Tetragonal MgSr2Al7 from first principles

MgSr2Al7 was derived from MgLa2Al7 (P-4m2) by replacing La by Sr.

r2SCAN: meta-GGA DFT, gave the structure
PBEsol: plane-wave DFT, relaxed for itself
PET-OMat-S: machine-learned potential, relaxed for itself

Computing times, on virtual CPUs of a shared Intel Xeon server
Method | k-points | One run
r2SCAN | 7×7×3 | 61 s on 1 CPU
PBEsol | 7×7×3 | 37 s on 1 CPU
r2SCAN+D3(BJ)-ATM | 7×7×3 | 36 s on 1 CPU
HSE06 | 7×7×3 | 87 s on 4 CPUs
HISS | 7×7×3 | 98 s on 4 CPUs
PET-OMat-S | n/a | under 1 s on 1 CPU
One run is the wall time to compute the 10-atom cell from scratch, at fixed geometry with those k-points, plus any analysis of its bands, orbitals and charges, which differs between methods.

The resistivity is only the part that phonons cause in a perfect, ordered crystal, by the Boltzmann equation with harmonic phonons and no thermal expansion. In tests, half of 74 compounds measured 1.1 to 2 times r2SCAN's value, or 1.2 to 2.1 times PBEsol's, in part from their defects. A quarter measured more, carbides often several times as much, and a few about a third less than was computed. The mean over directions is the inverse of the mean conductivity, and is near a polycrystal's value.

The crystal is tetragonal (P-4m2). Its primitive cell in fractional coordinates:
a, b, c = 4.458, 4.458, 11.487 Å; α, β, γ = 90°, 90°, 90°
Mg 0 0 0
Al 0.5 0.5 0
Al 0.5 0.5 0.5
Al 0 0 0.5
Al 0 0.5 0.6321
Al 0.5 0 0.3679
Al 0 0.5 0.8596
Al 0.5 0 0.1404
Sr 0 0.5 0.2569
Sr 0.5 0 0.7431

Formation energy (eV/atom): r2SCAN gives −0.253, PBEsol gives −0.209, PET-OMat-S gives −0.216
Volume per atom (Å³): r2SCAN gives 22.83, PBEsol gives 22.35, PET-OMat-S gives 23.01
Resistivity from phonons at 300 K (mean over directions), in μΩ cm: r2SCAN gives 16.9, PBEsol gives 19.1
Bulk modulus (GPa): PBEsol gives 54, PET-OMat-S gives 49

It has no band gap in r2SCAN. It has none in HSE06 or HISS either.

At 0 K, r2SCAN finds no imaginary vibration in a supercell of 180 atoms.